Computed properties of Rb2ThSnS4 (P2/m)

The starting structure is a calculated one from the Alexandria database (agm004819949).

Our DFT code relaxed the cell in HSE06, with our DFT code's soft PAW datasets, plane waves to 420 eV, Gaussian smearing of 0.02 eV. A copy was also relaxed with r2SCAN (our DFT code), r2SCAN+SOC (our DFT code) and the hybrid HISS+SOC (our DFT code).

Computing times, on virtual CPUs of a shared AMD EPYC server
Method | k-points | One run
HSE06 (our DFT code) | 4×6×3 | 76 s on 2 CPUs
r2SCAN (our DFT code) | 4×6×3 | 50 s on 1 CPU
r2SCAN+SOC (our DFT code) | 4×6×3 | 86 s on 1 CPU
MGGAC (VASP) | 4×6×3 | not given
HISS+SOC (our DFT code) | 3×5×3 | 2.9 min on 4 CPUs
One run is the wall time to compute the 8-atom cell from scratch, at fixed geometry with those k-points, plus any analysis of its bands, orbitals and charges, which differs between methods. Semilocal runs correct the energies, forces and stresses of HISS+SOC (our DFT code) for a coarse k-mesh, and a single run's time leaves them out.

The formation energy's elemental references include the S8 molecule. HISS is a doubly range-separated hybrid on PBE, with exact exchange only at middle range.

The crystal is monoclinic, P2/m (No. 10), with a = 7.397 Å, b = 4.238 Å, c = 7.963 Å, β = 107.5°. Its sites are S 2m (0.219, 0, 0.695), 2n (0.250, 1/2, 0.304); Rb 1a (0, 0, 0), 1e (1/2, 1/2, 0); Sn 1g (1/2, 0, 1/2); Th 1f (0, 1/2, 1/2). Rb has 6 S at 3.30 to 3.46 Å; Th has 6 S at 2.75 to 2.83 Å; Sn has 6 S at 2.94 Å.

At 0 K, HSE06 finds no imaginary vibration at the zone centre, though r2SCAN finds a vibration that is very soft or unstable.

Property | HSE06 | r2SCAN | r2SCAN+SOC | HISS+SOC
Band gap (eV) | 2.04 | 1.69 | 1.68 | 2.13
Formation energy (eV/atom) | −1.477 | −1.584 | −1.579 | n/a
Volume per atom (Å³) | 29.76 | 29.81 | 29.79 | 29.51
Harmonic-mean electron mass (m_e) | n/a | 0.861 | 0.849 | 0.699
Highest TO phonon at Γ (cm⁻¹) | 291 | 288 | n/a | n/a

In HSE06 the gap is indirect.